Relaxed structures: MgZn7O8

In MgZn7O8, one Zn atom in 21 (site 1 of 7) was replaced by Al, Cu or Ga. All runs used one cell of 48 atoms, in which the atoms and the lattice relaxed.

MgZn7O8 (R3m), relaxed in r2SCAN:
{"group": "R3m", "cell": {"a": 3.221, "c": 63.016}, "sites": [["Mg", "3a", 0, 0, 0.2503], ["O", "3a", 0, 0, 0.0937], ["O", "3a", 0, 0, 0.219], ["O", "3a", 0, 0, 0.3437], ["O", "3a", 0, 0, 0.4687], ["O", "3a", 0, 0, 0.5935], ["O", "3a", 0, 0, 0.7187], ["O", "3a", 0, 0, 0.8437], ["O", "3a", 0, 0, 0.9686], ["Zn", "3a", 0, 0, 0.125], ["Zn", "3a", 0, 0, 0.3749], ["Zn", "3a", 0, 0, 0.5], ["Zn", "3a", 0, 0, 0.6248], ["Zn", "3a", 0, 0, 0.75], ["Zn", "3a", 0, 0, 0.875], ["Zn", "3a", 0, 0, 0.9999]]}

MgZn7O8 (R3m), relaxed in PBEsol:
{"group": "R3m", "cell": {"a": 3.22, "c": 62.953}, "sites": [["Mg", "3a", 0, 0, 0.7496], ["O", "3a", 0, 0, 0.0313], ["O", "3a", 0, 0, 0.1563], ["O", "3a", 0, 0, 0.2813], ["O", "3a", 0, 0, 0.4064], ["O", "3a", 0, 0, 0.5313], ["O", "3a", 0, 0, 0.6563], ["O", "3a", 0, 0, 0.781], ["O", "3a", 0, 0, 0.9063], ["Zn", "3a", 0, 0, 0.125], ["Zn", "3a", 0, 0, 0.25], ["Zn", "3a", 0, 0, 0.3751], ["Zn", "3a", 0, 0, 0.5], ["Zn", "3a", 0, 0, 0.625], ["Zn", "3a", 0, 0, 0.875], ["Zn", "3a", 0, 0, 0]]}

MgZn7O8 (R3m), relaxed in r2SCAN+D3(BJ)-ATM:
{"group": "R3m", "cell": {"a": 3.214, "c": 62.872}, "sites": [["Mg", "3a", 0, 0, 0.7497], ["O", "3a", 0, 0, 0.0313], ["O", "3a", 0, 0, 0.1562], ["O", "3a", 0, 0, 0.2813], ["O", "3a", 0, 0, 0.4065], ["O", "3a", 0, 0, 0.5313], ["O", "3a", 0, 0, 0.6563], ["O", "3a", 0, 0, 0.7809], ["O", "3a", 0, 0, 0.9063], ["Zn", "3a", 0, 0, 0.0001], ["Zn", "3a", 0, 0, 0.125], ["Zn", "3a", 0, 0, 0.25], ["Zn", "3a", 0, 0, 0.3752], ["Zn", "3a", 0, 0, 0.5], ["Zn", "3a", 0, 0, 0.625], ["Zn", "3a", 0, 0, 0.875]]}

Al substituting for Zn (site 1 of 7) in MgZn7O8 (R3m), 1 in 21, relaxed in r2SCAN:
48
Lattice="-4.8326 -2.7901 0.0007 4.833 -2.7908 -0.0004 1.6084 0.9286 20.9881" pbc="T T T"
Zn -1.611 -2.79 0.005
Zn 1.611 -2.791 0.005
O 0 -3.885 0.579
O -1.469 -0.848 0.579
O 1.469 -0.848 0.579
Zn 0 -3.73 2.641
Zn -1.603 -0.925 2.641
Zn 1.603 -0.926 2.64
O -3.212 -1.854 3.24
O 0 -1.872 3.24
O 3.211 -1.855 3.24
Zn -3.22 -1.859 5.248
Zn 0 -1.864 5.248
Zn 3.219 -1.859 5.247
O -1.611 -2.791 5.884
O 1.611 -2.791 5.883
O -0.001 0 5.875
Zn -1.611 -2.791 7.867
Zn 1.61 -2.791 7.867
Zn -0.001 -0.001 7.861
O 0 -3.722 8.516
O -1.611 -0.93 8.516
O 1.609 -0.93 8.516
Zn 0 -3.722 10.488
Zn -1.612 -0.931 10.488
Zn 1.609 -0.93 10.487
O -3.223 -1.861 11.155
O -0.001 -1.861 11.152
O 3.22 -1.861 11.152
Zn -3.223 -1.861 13.116
Zn -0.001 -1.861 13.111
Zn 3.22 -1.861 13.11
O -1.611 -2.792 13.81
O 1.61 -2.79 13.81
O -0.003 -0.002 13.81
Mg -1.609 -2.794 15.767
Mg 1.609 -2.787 15.767
Mg -0.006 -0.004 15.766
O 0.007 -3.727 16.417
O -1.622 -0.936 16.417
O 1.609 -0.921 16.417
Zn -0.007 -3.719 18.367
Zn -1.608 -0.928 18.367
Zn 1.609 -0.937 18.367
O -0.002 -1.862 19.036
O 3.22 -1.862 19.035
O -3.224 -1.861 19.188
Al -3.224 -1.862 20.976

Al substituting for Zn (site 1 of 7) in MgZn7O8 (R3m), 1 in 21, relaxed in PBEsol:
48
Lattice="-4.8306 -2.789 0.0009 4.8311 -2.7898 -0.0005 1.6072 0.9279 20.9686" pbc="T T T"
Zn -1.61 -2.789 0.005
Zn 1.611 -2.789 0.005
O 0 -3.874 0.585
O -1.476 -0.852 0.585
O 1.476 -0.853 0.585
Zn 0 -3.729 2.641
Zn -1.602 -0.925 2.641
Zn 1.602 -0.925 2.641
O -3.21 -1.853 3.239
O 0 -1.872 3.239
O 3.21 -1.854 3.238
Zn -3.218 -1.858 5.245
Zn -0.001 -1.863 5.245
Zn 3.217 -1.859 5.244
O -1.611 -2.79 5.878
O 1.61 -2.79 5.878
O -0.001 0 5.869
Zn -1.611 -2.79 7.861
Zn 1.609 -2.79 7.86
Zn -0.001 -0.001 7.854
O -0.001 -3.721 8.506
O -1.61 -0.93 8.506
O 1.608 -0.93 8.506
Zn -0.001 -3.721 10.477
Zn -1.612 -0.931 10.477
Zn 1.609 -0.93 10.477
O -3.222 -1.86 11.141
O -0.001 -1.861 11.137
O 3.219 -1.861 11.137
Zn -3.222 -1.86 13.1
Zn -0.002 -1.861 13.095
Zn 3.219 -1.861 13.095
O -1.611 -2.791 13.789
O 1.609 -2.789 13.789
O -0.003 -0.002 13.788
Mg -1.608 -2.793 15.753
Mg 1.608 -2.786 15.753
Mg -0.007 -0.004 15.752
O 0.006 -3.726 16.406
O -1.621 -0.936 16.406
O 1.608 -0.921 16.405
Zn -0.008 -3.718 18.351
Zn -1.608 -0.928 18.351
Zn 1.608 -0.938 18.351
O -0.003 -1.861 19.02
O 3.218 -1.861 19.019
O -3.223 -1.861 19.164
Al -3.223 -1.861 20.96

Al substituting for Zn (site 1 of 7) in MgZn7O8 (R3m), 1 in 21, relaxed in r2SCAN+D3(BJ)-ATM:
48
Lattice="-4.8217 -2.7838 0.0008 4.8221 -2.7845 -0.0004 1.6047 0.9265 20.9385" pbc="T T T"
Zn -1.607 -2.784 0.007
Zn 1.608 -2.784 0.006
O 0 -3.875 0.578
O -1.466 -0.847 0.578
O 1.466 -0.847 0.578
Zn 0 -3.721 2.633
Zn -1.6 -0.924 2.633
Zn 1.6 -0.924 2.633
O -3.205 -1.85 3.233
O 0 -1.868 3.232
O 3.204 -1.851 3.232
Zn -3.212 -1.855 5.235
Zn 0 -1.859 5.234
Zn 3.212 -1.855 5.234
O -1.608 -2.784 5.87
O 1.607 -2.785 5.869
O -0.001 0 5.861
Zn -1.608 -2.785 7.849
Zn 1.607 -2.785 7.848
Zn -0.001 -0.001 7.842
O 0 -3.714 8.496
O -1.607 -0.928 8.496
O 1.605 -0.928 8.496
Zn 0 -3.714 10.463
Zn -1.609 -0.929 10.463
Zn 1.606 -0.928 10.463
O -3.215 -1.856 11.13
O -0.001 -1.857 11.126
O 3.213 -1.857 11.126
Zn -3.216 -1.857 13.086
Zn -0.001 -1.857 13.08
Zn 3.213 -1.857 13.08
O -1.607 -2.786 13.778
O 1.606 -2.784 13.778
O -0.003 -0.002 13.777
Mg -1.605 -2.788 15.73
Mg 1.605 -2.781 15.73
Mg -0.007 -0.004 15.729
O 0.007 -3.719 16.378
O -1.618 -0.934 16.378
O 1.605 -0.919 16.377
Zn -0.007 -3.711 18.324
Zn -1.605 -0.927 18.324
Zn 1.605 -0.935 18.323
O -0.002 -1.858 18.991
O 3.212 -1.858 18.991
O -3.217 -1.857 19.141
Al -3.217 -1.857 20.926

Cu substituting for Zn (site 1 of 7) in MgZn7O8 (R3m), 1 in 21, spin-polarized, relaxed in r2SCAN:
48
Lattice="-4.8017 -2.7723 0.055 4.8278 -2.8174 -0.0275 1.4214 0.8206 20.9852" pbc="T T T"
Zn 1.542 -2.869 0.01
Zn -1.687 -2.82 0.037
O -0.085 -3.782 0.632
O 1.51 -1 0.605
O -1.669 -0.964 0.735
Zn -0.083 -3.794 2.602
Zn 1.501 -0.992 2.575
Zn -1.694 -0.978 2.694
O -3.312 -1.912 3.312
O -0.08 -1.935 3.284
O 3.112 -1.919 3.257
Zn 3.126 -1.923 5.226
Zn -3.297 -1.904 5.281
Zn -0.076 -1.921 5.253
O 1.528 -2.859 5.906
O -1.686 -2.837 5.933
O -0.098 -0.057 5.902
Zn 1.535 -2.851 7.875
Zn -1.676 -2.835 7.902
Zn -0.085 -0.049 7.872
O 1.522 -0.989 8.524
O -0.069 -3.777 8.552
O -1.687 -0.974 8.554
Zn -0.06 -3.771 10.522
Zn -1.677 -0.968 10.523
Zn 1.532 -0.983 10.494
O 3.138 -1.924 11.145
O -3.281 -1.894 11.2
O -0.071 -1.91 11.173
Zn -0.063 -1.904 13.139
Zn 3.148 -1.92 13.112
Zn -3.269 -1.888 13.167
O -1.665 -2.832 13.839
O 1.543 -2.843 13.811
O -0.071 -0.041 13.808
Mg -1.657 -2.828 15.809
Mg 1.55 -2.838 15.781
Mg -0.062 -0.036 15.777
O -0.05 -3.767 16.433
O -1.667 -0.962 16.404
O 1.54 -0.978 16.405
Zn -0.045 -3.757 18.406
Zn 1.552 -0.978 18.378
Zn -1.645 -0.95 18.367
O 3.155 -1.925 19.024
O -3.234 -1.867 19.061
O -0.063 -1.895 19.052
Cu 1.268 0.732 20.902

Cu substituting for Zn (site 1 of 7) in MgZn7O8 (R3m), 1 in 21, spin-polarized, relaxed in PBEsol:
48
Lattice="-4.829 -2.788 0.001 4.8295 -2.7888 -0.0005 1.6063 0.9274 20.9648" pbc="T T T"
Cu -0.001 -0.001 0.013
O -0.002 -3.709 0.644
O -1.62 -0.935 0.646
O 1.617 -0.936 0.643
Zn -0.002 -3.724 2.611
Zn -1.608 -0.928 2.612
Zn 1.604 -0.928 2.61
O -3.22 -1.859 3.267
O -0.002 -1.862 3.266
O 3.216 -1.859 3.266
Zn -3.221 -1.86 5.237
Zn -0.001 -1.86 5.237
Zn 3.218 -1.86 5.236
O -1.611 -2.789 5.891
O 1.608 -2.79 5.89
O -0.002 -0.001 5.889
Zn -1.611 -2.789 7.861
Zn 1.608 -2.789 7.861
Zn -0.002 -0.001 7.86
O -0.001 -3.719 8.514
O -1.611 -0.93 8.514
O 1.608 -0.93 8.513
Zn -0.001 -3.719 10.484
Zn -1.611 -0.93 10.484
Zn 1.608 -0.93 10.484
O -3.221 -1.86 11.137
O -0.001 -1.86 11.137
O 3.218 -1.86 11.136
Zn -3.221 -1.859 13.105
Zn -0.001 -1.86 13.105
Zn 3.218 -1.86 13.104
O -1.611 -2.789 13.776
O 1.608 -2.789 13.775
O -0.001 -0.001 13.775
Mg -1.611 -2.789 15.755
Mg 1.609 -2.789 15.754
Mg -0.001 -0.001 15.754
O -0.001 -3.719 16.377
O -1.611 -0.93 16.376
O 1.608 -0.93 16.376
Zn 0.004 -3.721 18.346
Zn -1.615 -0.933 18.345
Zn 1.608 -0.925 18.345
O -3.22 -1.859 19
O -0.001 -1.86 18.997
O 3.218 -1.86 18.997
Zn -0.005 -1.861 20.962
Zn 3.215 -1.863 20.961

Cu substituting for Zn (site 1 of 7) in MgZn7O8 (R3m), 1 in 21, spin-polarized, relaxed in r2SCAN+D3(BJ)-ATM:
48
Lattice="-4.7894 -2.7652 0.0575 4.8166 -2.8123 -0.0287 1.4093 0.8137 20.9353" pbc="T T T"
Zn 1.535 -2.866 0.009
Zn -1.687 -2.815 0.037
O -0.087 -3.776 0.629
O 1.503 -1 0.601
O -1.669 -0.963 0.735
Zn -0.085 -3.788 2.595
Zn 1.494 -0.992 2.566
Zn -1.693 -0.977 2.689
O 3.101 -1.917 3.247
O -3.308 -1.91 3.305
O -0.082 -1.933 3.276
Zn -0.079 -1.919 5.241
Zn 3.115 -1.921 5.212
Zn -3.293 -1.901 5.27
O 1.521 -2.855 5.892
O -1.685 -2.832 5.921
O -0.102 -0.059 5.888
Zn -1.675 -2.83 7.885
Zn 1.528 -2.848 7.857
Zn -0.089 -0.051 7.854
O -0.072 -3.771 8.533
O -1.686 -0.974 8.535
O 1.515 -0.989 8.504
Zn -0.063 -3.765 10.499
Zn -1.677 -0.968 10.5
Zn 1.524 -0.984 10.47
O -0.075 -1.908 11.148
O 3.127 -1.923 11.119
O -3.276 -1.892 11.177
Zn -3.265 -1.885 13.139
Zn -0.066 -1.902 13.11
Zn 3.137 -1.919 13.082
O -1.664 -2.827 13.809
O 1.536 -2.84 13.78
O -0.074 -0.043 13.777
Mg 1.542 -2.835 15.745
Mg -0.065 -0.038 15.741
Mg -1.656 -2.824 15.774
O -0.053 -3.761 16.395
O -1.666 -0.962 16.366
O 1.533 -0.978 16.366
Zn 1.545 -0.978 18.335
Zn -1.643 -0.949 18.324
Zn -0.047 -3.751 18.364
O -3.229 -1.864 19.019
O -0.066 -1.893 19.007
O 3.144 -1.923 18.979
Cu 1.251 0.722 20.85

Ga substituting for Zn (site 1 of 7) in MgZn7O8 (R3m), 1 in 21, relaxed in r2SCAN:
48
Lattice="-4.8408 -2.7949 0.0006 4.8412 -2.7955 -0.0003 1.6116 0.9304 21.029" pbc="T T T"
O 0 -3.816 0.622
O -1.536 -0.887 0.622
O 1.536 -0.887 0.622
Zn 0 -3.73 2.671
Zn -1.612 -0.93 2.671
Zn 1.611 -0.931 2.671
O -3.223 -1.861 3.274
O 0 -1.869 3.274
O 3.222 -1.861 3.273
Zn -3.226 -1.863 5.276
Zn 0 -1.865 5.276
Zn 3.226 -1.863 5.276
O -1.614 -2.795 5.909
O 1.613 -2.796 5.908
O -0.001 0 5.904
Zn -1.614 -2.796 7.892
Zn 1.613 -2.796 7.892
Zn -0.001 0 7.889
O 0 -3.728 8.537
O -1.614 -0.932 8.537
O 1.612 -0.932 8.537
Zn 0 -3.728 10.51
Zn -1.615 -0.932 10.51
Zn 1.613 -0.932 10.509
O -3.228 -1.864 11.17
O -0.001 -1.864 11.168
O 3.226 -1.864 11.168
Zn -3.228 -1.864 13.132
Zn -0.001 -1.864 13.129
Zn 3.226 -1.864 13.129
O -1.614 -2.796 13.821
O 1.613 -2.795 13.82
O -0.002 -0.001 13.82
Mg -1.613 -2.797 15.78
Mg 1.612 -2.794 15.78
Mg -0.004 -0.002 15.78
O 0.004 -3.731 16.424
O -1.621 -0.936 16.424
O 1.612 -0.927 16.424
Zn -0.016 -3.72 18.377
Zn -1.601 -0.925 18.377
Zn 1.612 -0.949 18.377
O -3.229 -1.864 19.143
O -0.002 -1.865 19.058
O 3.225 -1.865 19.058
Ga -3.229 -1.864 21.021
Zn -0.002 -1.865 21.018
Zn 3.225 -1.865 21.018

Ga substituting for Zn (site 1 of 7) in MgZn7O8 (R3m), 1 in 21, relaxed in PBEsol:
48
Lattice="-4.8385 -2.7935 0.0009 4.839 -2.7943 -0.0004 1.61 0.9295 21.0106" pbc="T T T"
O 0 -3.807 0.627
O -1.542 -0.89 0.627
O 1.542 -0.891 0.627
Zn 0 -3.728 2.671
Zn -1.611 -0.93 2.671
Zn 1.61 -0.93 2.671
O -3.221 -1.86 3.273
O 0 -1.869 3.273
O 3.221 -1.86 3.273
Zn -3.225 -1.862 5.273
Zn -0.001 -1.865 5.272
Zn 3.224 -1.863 5.272
O -1.614 -2.794 5.904
O 1.612 -2.795 5.904
O -0.001 -0.001 5.9
Zn -1.614 -2.794 7.885
Zn 1.612 -2.795 7.885
Zn -0.001 -0.001 7.882
O -0.001 -3.727 8.528
O -1.614 -0.932 8.528
O 1.611 -0.932 8.528
Zn -0.001 -3.726 10.499
Zn -1.614 -0.932 10.499
Zn 1.612 -0.932 10.499
O -3.227 -1.863 11.156
O -0.001 -1.864 11.154
O 3.225 -1.864 11.154
Zn -3.227 -1.863 13.117
Zn -0.001 -1.864 13.114
Zn 3.224 -1.864 13.114
O -1.613 -2.795 13.801
O 1.612 -2.794 13.8
O -0.002 -0.001 13.8
Mg -1.613 -2.796 15.767
Mg 1.611 -2.793 15.767
Mg -0.004 -0.003 15.767
O 0.003 -3.729 16.414
O -1.62 -0.935 16.414
O 1.611 -0.927 16.413
Zn -0.017 -3.718 18.363
Zn -1.601 -0.924 18.363
Zn 1.61 -0.95 18.362
O -0.002 -1.864 19.043
O 3.223 -1.864 19.043
O -3.228 -1.864 19.122
Zn -0.003 -1.864 21
Zn 3.223 -1.865 21
Ga 1.61 0.929 21.005

Ga substituting for Zn (site 1 of 7) in MgZn7O8 (R3m), 1 in 21, relaxed in r2SCAN+D3(BJ)-ATM:
48
Lattice="-4.8298 -2.7885 0.0006 4.8302 -2.7891 -0.0003 1.6078 0.9283 20.9794" pbc="T T T"
O 0 -3.807 0.621
O -1.533 -0.885 0.621
O 1.534 -0.886 0.621
Zn 0 -3.721 2.664
Zn -1.608 -0.928 2.664
Zn 1.608 -0.929 2.664
O -3.216 -1.857 3.266
O 0 -1.865 3.266
O 3.215 -1.857 3.266
Zn -3.219 -1.859 5.264
Zn 0 -1.861 5.263
Zn 3.218 -1.859 5.263
O -1.61 -2.789 5.895
O 1.61 -2.789 5.895
O -0.001 0 5.89
Zn -1.61 -2.789 7.874
Zn 1.609 -2.789 7.873
Zn -0.001 0 7.87
O 0 -3.72 8.517
O -1.61 -0.93 8.517
O 1.609 -0.93 8.517
Zn 0 -3.719 10.485
Zn -1.611 -0.93 10.485
Zn 1.609 -0.93 10.485
O -3.221 -1.86 11.144
O -0.001 -1.86 11.142
O 3.219 -1.86 11.142
Zn -3.221 -1.86 13.102
Zn -0.001 -1.86 13.099
Zn 3.219 -1.86 13.099
O -1.61 -2.79 13.788
O 1.609 -2.789 13.788
O -0.002 -0.001 13.788
Mg -1.609 -2.791 15.743
Mg 1.608 -2.787 15.743
Mg -0.004 -0.002 15.742
O 0.004 -3.723 16.384
O -1.617 -0.934 16.384
O 1.608 -0.925 16.384
Zn -0.016 -3.712 18.333
Zn -1.598 -0.923 18.333
Zn 1.608 -0.947 18.333
O -0.002 -1.86 19.013
O 3.218 -1.861 19.012
O -3.222 -1.86 19.097
Ga -3.222 -1.86 20.972
Zn -0.002 -1.86 20.969
Zn 3.218 -1.861 20.969
